Relaxed structures: Hf2TiSe6

In Hf2TiSe6, every Hf atom was replaced by Zr or Mo. Each began in the structure of Hf2TiSe6, and the atoms and the lattice relaxed within its symmetry.

Mo2TiSe6 (P-3m1), held on the lattice of Hf2TiSe6, relaxed in rev-vdW-DF2 (VASP):
{"group": "P-3m1", "cell": {"a": 3.671, "c": 18.298}, "sites": [["Mo", "2c", 0, 0, 0.165], ["Se", "2d", "1/3", "2/3", 0.0813], ["Se", "2d", "1/3", "2/3", 0.4181], ["Se", "2d", "1/3", "2/3", 0.7515], ["Ti", "1b", 0, 0, 0.5]]}
